Crystal record: AuCuInGaTe3Se (P1)

AuCuInGaTe3Se was built from AgCuInGaTe4 (I-4) by replacing Ag by Au, then replacing 25% of the Te by Se in an ordered pattern.

The geometry is from PBEsol (420 eV cutoff). Values from the hybrid HSE06 and the machine-learned potential PET-OMat-S follow a separate relaxation.

Computing times, on virtual CPUs of a shared AMD EPYC server
Method | k-points | One run
PBEsol | 6×6×6 | 4.1 min on 1 CPU
r2SCAN | 6×6×6 | 85 s on 2 CPUs
HSE06 | 3×3×3 | 3.1 min on 1 CPU
PET-OMat-S | n/a | under 1 s on 1 CPU
One run is the wall time to compute the 8-atom cell from scratch, at fixed geometry with those k-points, plus any analysis of its bands, orbitals and charges, which differs between methods. Semilocal runs correct the energies, forces and stresses of HSE06 for a coarse k-mesh, and a single run's time leaves them out.

Spin-orbit coupling is left out of the properties listed below, though the crystal holds Te. The HSE06 k-mesh is coarse, which can put its gap about 0.1 eV off. A review of the runs doubts the band gap from r2SCAN and HSE06, as this method may have relaxed the cell to another structure than the given one.

Property | Method and value
Band gap (eV) | PBEsol gives 0.00, HSE06 gives 0.72
Formation energy (eV/atom) | PBEsol gives −0.231, HSE06 gives −0.404, PET-OMat-S gives −0.287
Volume per atom (Å³) | PBEsol gives 28.08, HSE06 gives 28.87, PET-OMat-S gives 29.68
Bulk modulus (GPa) | PBEsol gives 55, PET-OMat-S gives 45
Harmonic-mean electron mass (m_e) | HSE06 gives 0.067
Harmonic-mean hole mass (m_e) | HSE06 gives 0.16

It has no band gap in PBEsol.

At 0 K, PBEsol finds no imaginary vibration at the zone centre. Its PBEsol energy of mixing from AuCuInGaTe4 and AuCuInGaSe4 in the I-4 structure is +8 meV/atom.

The crystal is triclinic (P1). Its primitive cell in POSCAR format:
AuCuInGaTe3Se
1.0
-3.0331 3.0358 6.0207
3.0587 -3.066 6.049
3.0375 3.0705 -6.036
Cu Ga Au In Se Te
1 1 1 1 1 3
Direct
0.2441 0.7389 0.47
0.4867 0.5084 0.0044
0.0037 0.9933 0.0036
0.7665 0.2626 0.5233
0.1485 0.6358 0.0316
0.3608 0.3997 0.5116
0.5978 0.1121 0.9633
0.8921 0.8492 0.4921

In has 1 Se at 2.65 and 3 Te at 2.80 to 2.82 Å; Ga has 1 Se at 2.46 and 3 Te at 2.63 to 2.65 Å; Cu has 1 Se at 2.38 and 3 Te at 2.54 to 2.55 Å.